Relaxed structures: Rb2Na3Br5

One point defect at a time was put into Rb2Na3Br5: Br vacancy (next to 4 Na); Rb vacancy. The perfect cell has 30 atoms. Its lattice was held, and the atoms relaxed.

A neutral Br vacancy (next to 4 Na) in Rb2Na3Br5 (C2/m), 30-atom cell, spin-polarized, relaxed in r2SCAN:
29
Lattice="-7.8814 -6.7358 0.0452 -7.8814 6.7358 0.0452 6.4524 0 -9.2649" pbc="T T T"
Na -1.431 -2.266 -9.194
Na -1.431 2.266 -9.194
Br -3.322 -4.518 -8.433
Br -3.322 0 -8.416
Br -3.322 4.518 -8.433
Rb -5.614 -2.283 -7.066
Rb 2.228 0 -7.055
Rb -5.614 2.283 -7.066
Br -0.43 -2.292 -6.338
Br -0.43 2.292 -6.338
Na -1.98 -4.687 -5.765
Na -2.071 0 -5.762
Na -1.98 4.687 -5.765
Br -4.642 -4.48 -4.591
Br -4.746 0 -4.62
Br -4.642 4.48 -4.591
Na -7.26 -4.484 -3.438
Na -7.26 4.484 -3.438
Na -7.276 0 -3.302
Br -1.054 0 -2.916
Br -8.907 -2.258 -2.778
Br -8.907 2.258 -2.778
Rb -3.673 -2.244 -2.147
Rb -11.531 0 -2.103
Rb -3.673 2.244 -2.147
Br -5.994 -4.519 -0.751
Br -5.994 4.519 -0.751
Br -5.972 0 -0.712
Na -0.059 0 -0.091

A neutral Br vacancy (next to 4 Na) in Rb2Na3Br5 (C2/m), 30-atom cell, spin-polarized, relaxed in PBEsol:
29
Lattice="-7.8361 -6.6799 0.0528 -7.8361 6.6799 0.0528 6.4247 0 -9.1893" pbc="T T T"
Na -1.41 -2.247 -9.111
Na -1.41 2.247 -9.111
Br -3.3 -4.484 -8.354
Br -3.3 4.484 -8.354
Br -3.303 0 -8.342
Rb -5.553 -2.271 -7.002
Rb 2.238 0 -6.993
Rb -5.553 2.271 -7.002
Br -0.384 -2.275 -6.291
Br -0.384 2.275 -6.291
Na -1.96 -4.637 -5.711
Na -2.044 0 -5.714
Na -1.96 4.637 -5.711
Br -4.719 0 -4.586
Br -4.611 -4.443 -4.543
Br -4.611 4.443 -4.543
Na -7.222 -4.446 -3.395
Na -7.222 4.446 -3.395
Na -7.241 0 -3.267
Br -1.08 0 -2.884
Br -8.888 -2.24 -2.741
Br -8.888 2.24 -2.741
Rb -3.662 -2.225 -2.124
Rb -11.473 0 -2.073
Rb -3.662 2.225 -2.124
Br -5.948 -4.483 -0.732
Br -5.924 0 -0.699
Br -5.948 4.483 -0.732
Na -0.054 0 -0.087

A neutral Rb vacancy in Rb2Na3Br5 (C2/m), 30-atom cell, spin-polarized, relaxed in r2SCAN:
29
Lattice="-7.8814 -6.7358 0.0452 -7.8814 6.7358 0.0452 6.4524 0 -9.2649" pbc="T T T"
Br -3.296 -4.492 -8.362
Br -3.296 0.001 -8.362
Br -3.258 4.491 -8.326
Rb 2.221 -0.054 -7.165
Rb -5.66 2.299 -7.12
Rb -5.644 -2.245 -7.04
Br -0.38 -2.245 -6.383
Br -0.365 2.253 -6.37
Br -8.247 -0.008 -6.325
Na -2.001 -4.48 -5.673
Na -2.001 -0.011 -5.673
Na -2.024 4.491 -5.69
Br -4.659 -4.557 -4.65
Br -4.659 0.067 -4.65
Br -4.672 4.491 -4.565
Na -7.236 -4.433 -3.435
Na -7.236 -0.058 -3.435
Na -7.334 4.491 -3.426
Br -0.988 0.062 -2.892
Br -8.968 -2.245 -2.797
Br -8.869 2.183 -2.846
Rb -11.537 0.1 -2.065
Rb -3.655 2.145 -2.11
Br -6.108 -4.542 -0.755
Br -6.108 0.052 -0.755
Br -5.968 4.491 -0.789
Na -7.86 -2.245 0.029
Na -7.924 2.301 0.018
Na -7.924 6.68 0.018

A neutral Rb vacancy in Rb2Na3Br5 (C2/m), 30-atom cell, spin-polarized, relaxed in PBEsol:
29
Lattice="-7.8361 -6.6799 0.0528 -7.8361 6.6799 0.0528 6.4247 0 -9.1893" pbc="T T T"
Br -3.28 -4.457 -8.285
Br -3.28 0.004 -8.285
Br -3.234 4.453 -8.231
Rb 2.227 -0.056 -7.109
Rb -5.609 2.283 -7.056
Rb -5.589 -2.227 -6.98
Br -0.34 -2.227 -6.334
Br -8.152 -0.014 -6.266
Br -0.316 2.24 -6.319
Na -1.976 -4.45 -5.634
Na -1.976 -0.003 -5.634
Na -2 4.453 -5.631
Br -4.629 -4.533 -4.618
Br -4.629 0.08 -4.618
Br -4.644 4.453 -4.515
Na -7.194 -4.395 -3.394
Na -7.194 -0.058 -3.394
Na -7.299 4.453 -3.385
Br -1.014 0.068 -2.859
Br -8.85 2.159 -2.806
Br -8.945 -2.227 -2.748
Rb -3.648 2.125 -2.087
Rb -11.484 0.101 -2.034
Br -5.924 4.453 -0.78
Br -6.073 -4.521 -0.733
Br -6.073 0.068 -0.733
Na -7.816 -2.227 0.037
Na -7.878 2.286 0.031
Na -7.878 6.621 0.031
